Orthorhombic LaLuS3 from first principles

This crystal was built from LaYbS3 (Cmcm) by replacing Yb by Y, then replacing Y by Lu.

How was it computed?
Structure relaxed by r2SCAN in our DFT code. Also run on that structure: the hybrid HSE06 (our DFT code). Relaxed separately: PBEsol (our DFT code) and the machine-learned potential MACE-MPA-0.

Computing times, on virtual CPUs of a shared AMD EPYC server
Method | k-points | One run
r2SCAN (our DFT code) | 7×7×3 | 63 s on 1 CPU
PBEsol (our DFT code) | 7×7×3 | 34 s on 1 CPU
revTPSS (VASP) | 7×7×3 | not given
mTASK (VASP) | 7×7×3 | not given
HSE06 (our DFT code) | 4×4×2 | 49 s on 2 CPUs
DD-RSH-CAM (VASP) | 4×4×2 | not given
MACE-MPA-0 | n/a | under 1 s on 1 CPU
One run is the wall time to compute the 10-atom cell from scratch, at fixed geometry with those k-points, plus any analysis of its bands, orbitals and charges, which differs between methods. One run of DD-RSH-CAM (VASP) leaves out the run for its permittivity.

The formation energy's elemental references include the S8 molecule.

Where are the atoms?
The crystal is orthorhombic, Cmcm (No. 63), with a = 3.921 Å, b = 12.633 Å, c = 9.545 Å. Its sites are S 4c (0, 0.0830, 1/4), 8f (0, 0.3602, 0.061); La 4c (0, 0.7460, 1/4); Lu 4a (0, 0, 0). La has 8 S at 2.84 to 3.26 Å; Lu has 6 S at 2.61 to 2.70 Å.

What does the calculation predict?
Property | Method and value
Band gap (eV) | r2SCAN gives 1.07, HSE06 gives 1.54, PBEsol gives 0.52
Formation energy (eV/atom) | r2SCAN gives −2.477, PBEsol gives −2.185, MACE-MPA-0 gives −2.165
Volume per atom (Å³) | r2SCAN gives 23.64, PBEsol gives 22.74, MACE-MPA-0 gives 23.54
Mean static permittivity | r2SCAN gives 17.9
Bulk modulus (GPa) | PBEsol gives 81, MACE-MPA-0 gives 73
Harmonic-mean electron mass (m_e) | r2SCAN gives 0.537, PBEsol gives 0.521
Harmonic-mean hole mass (m_e) | r2SCAN gives 0.57, PBEsol gives 0.52
Mean electronic permittivity | r2SCAN gives 6.61

In r2SCAN the gap is indirect; the valence edge is mainly S p; the conduction edge is mainly La d and Lu d. mTASK in the program VASP disagrees on the band gap, giving 2.00 eV.

What is known of its stability?
At 0 K, r2SCAN finds no imaginary vibration at the zone centre.